Relaxed structures: NiSi

The outermost plane of Si on both faces of a (100) film of NiSi was replaced by Al or Ge. The film has 12 atoms in its cell. They relaxed, at the in-plane lattice that an earlier step gave it.

A (100) film of NiSi, about 8 Å thick, relaxed in PBEsol (Quantum ESPRESSO):
12
Lattice="3.3751 0 0 0 5.5065 0 0 0 19.8983" pbc="T T F"
Si 2.531 3.289 6.64
Ni 2.531 1.065 7.35
Ni 0.844 4.538 7.496
Si 0.844 2.215 8.24
Si 2.531 5.062 9.049
Ni 2.531 1.758 9.934
Ni 0.844 3.749 9.964
Si 0.844 0.444 10.849
Si 2.531 3.292 11.658
Ni 2.531 0.968 12.402
Ni 0.844 4.441 12.548
Si 0.844 2.217 13.259

A (100) film of NiSi, about 8 Å thick, with Al for the outermost Si, relaxed in PBEsol (Quantum ESPRESSO):
12
Lattice="3.3751 0 0 0 5.5065 0 0 0 19.6217" pbc="T T F"
Al 2.531 3.444 6.424
Ni 2.531 1.056 7.231
Ni 0.844 4.688 7.456
Si 0.844 2.249 8.078
Si 2.531 5.048 8.949
Ni 2.531 1.759 9.777
Ni 0.844 3.748 9.844
Si 0.844 0.459 10.672
Si 2.531 3.257 11.543
Ni 2.531 0.819 12.165
Ni 0.844 4.45 12.391
Al 0.844 2.063 13.197

A (100) film of NiSi, about 8 Å thick, with Ge for the outermost Si, relaxed in PBEsol (Quantum ESPRESSO):
12
Lattice="3.3751 0 0 0 5.5065 0 0 0 19.6217" pbc="T T F"
Ge 2.531 3.325 6.281
Ni 2.531 1.056 7.234
Ni 0.844 4.594 7.395
Si 0.844 2.278 8.084
Si 2.531 5.037 8.918
Ni 2.531 1.758 9.756
Ni 0.844 3.749 9.866
Si 0.844 0.47 10.703
Si 2.531 3.228 11.537
Ni 2.531 0.913 12.227
Ni 0.844 4.45 12.387
Ge 0.844 2.181 13.341
